Relaxed structures: SrO2

In SrO2, a fraction x of the Sr atoms was replaced by Ba. Every composition used one cell of 12 atoms with 4 of these sites, and the atoms and the lattice relaxed.

SrO2 (Cmcm), relaxed in vdW-DF3-opt1 (Quantum ESPRESSO) (doubtful: it relaxed to a cell whose proportions differ from the given one's by over 8%):
{"group": "Cmcm", "cell": {"a": 4.93, "b": 8.445, "c": 4.871}, "sites": [["O", "8g", 0.1537, 0.1308, 0.75], ["Sr", "4c", 0, 0.155, 0.25]]}

SrO2 (Cmcm), relaxed in optB88-vdW (VASP) (doubtful: it relaxed to a cell whose proportions differ from the given one's by over 8%):
{"group": "Cmcm", "cell": {"a": 4.8, "b": 8.709, "c": 4.922}, "sites": [["O", "8g", 0.1598, 0.1299, 0.25], ["Sr", "4c", 0, 0.1503, 0.75]]}

SrO2 (Cmcm), relaxed in PBE0-1/3 (our DFT code):
{"group": "Cmcm", "cell": {"a": 5.14, "b": 8.24, "c": 4.878}, "sites": [["O", "8g", 0.1423, 0.134, 0.75], ["Sr", "4c", 0, 0.1597, 0.25]]}

SrO2 (Cmcm), relaxed in LDA (SIESTA):
{"group": "Cmcm", "cell": {"a": 4.98, "b": 8.179, "c": 4.805}, "sites": [["O", "8g", 0.149, 0.1317, 0.75], ["Sr", "4c", 0, 0.1596, 0.25]]}

BaSr3O8 (Imm2), relaxed in PBEsol (our DFT code) (doubtful):
{"group": "Imm2", "cell": {"a": 5.345, "b": 9.893, "c": 8.13}, "sites": [["Ba", "2b", 0, 0.5, 0.8291], ["O", "4c", 0.1379, 0, 0.1281], ["O", "4c", 0.1385, 0.5, 0.1436], ["O", "8e", 0.1392, 0.2436, 0.8665], ["Sr", "2a", 0, 0, 0.8341], ["Sr", "4d", 0, 0.2511, 0.1637]]}

BaSr3O8 (Imm2), relaxed in r2SCAN (our DFT code):
{"group": "Imm2", "cell": {"a": 5.391, "b": 9.969, "c": 8.199}, "sites": [["Ba", "2b", 0, 0.5, 0.8289], ["O", "4c", 0.1374, 0, 0.128], ["O", "4c", 0.1383, 0.5, 0.1442], ["O", "8e", 0.1391, 0.2433, 0.8663], ["Sr", "2a", 0, 0, 0.8342], ["Sr", "4d", 0, 0.2512, 0.1636]]}

BaSr3O8 (Imm2), relaxed in HSE06 (our DFT code):
{"group": "Imm2", "cell": {"a": 5.31, "b": 9.969, "c": 8.3}, "sites": [["Ba", "2b", 0, 0.5, 0.8328], ["O", "4c", 0.1376, 0, 0.1281], ["O", "4c", 0.1383, 0.5, 0.1434], ["O", "8e", 0.139, 0.2436, 0.8664], ["Sr", "2a", 0, 0, 0.838], ["Sr", "4d", 0, 0.2513, 0.1602]]}

BaSrO4 (Amm2), relaxed in PBEsol (our DFT code):
{"group": "Amm2", "cell": {"a": 5.018, "b": 5.701, "c": 7.87}, "sites": [["Ba", "2a", 0, 0, 0.1847], ["O", "4d", 0, 0.1289, 0.8599], ["O", "4e", 0.5, 0.1309, 0.1331], ["Sr", "2b", 0.5, 0, 0.8293]]}

BaSrO4 (Amm2), relaxed in r2SCAN (our DFT code):
{"group": "Amm2", "cell": {"a": 5.05, "b": 5.887, "c": 7.726}, "sites": [["Ba", "2a", 0, 0, 0.1919], ["O", "4d", 0, 0.1254, 0.8568], ["O", "4e", 0.5, 0.1277, 0.1351], ["Sr", "2b", 0.5, 0, 0.8244]]}

BaSrO4 (Amm2), relaxed in PBE0-1/3 (our DFT code):
{"group": "Amm2", "cell": {"a": 5.053, "b": 5.599, "c": 8.137}, "sites": [["Ba", "2a", 0, 0, 0.1767], ["O", "4d", 0, 0.1293, 0.8612], ["O", "4e", 0.5, 0.1312, 0.1325], ["Sr", "2b", 0.5, 0, 0.8358]]}

BaSrO4 (Amm2), relaxed in HSE06 (our DFT code):
{"group": "Amm2", "cell": {"a": 5.068, "b": 5.597, "c": 8.179}, "sites": [["Ba", "2a", 0, 0, 0.1759], ["O", "4d", 0, 0.1303, 0.8616], ["O", "4e", 0.5, 0.1322, 0.1322], ["Sr", "2b", 0.5, 0, 0.8364]]}

Ba3SrO8 (Imm2), relaxed in r2SCAN (our DFT code):
{"group": "Imm2", "cell": {"a": 5.962, "b": 10.266, "c": 7.789}, "sites": [["Ba", "2b", 0, 0.5, 0.1868], ["Ba", "4d", 0, 0.2511, 0.8104], ["O", "4c", 0.1248, 0, 0.8673], ["O", "4c", 0.1258, 0.5, 0.8552], ["O", "8e", 0.1242, 0.2425, 0.1429], ["Sr", "2a", 0, 0, 0.1755]]}

Ba3SrO8 (Imm2), relaxed in HSE06 (our DFT code):
{"group": "Imm2", "cell": {"a": 5.665, "b": 10.292, "c": 8.259}, "sites": [["Ba", "2b", 0, 0.5, 0.1721], ["Ba", "4d", 0, 0.2513, 0.8259], ["O", "4c", 0.1295, 0, 0.871], ["O", "4c", 0.1303, 0.5, 0.8584], ["O", "8e", 0.129, 0.243, 0.1385], ["Sr", "2a", 0, 0, 0.1634]]}
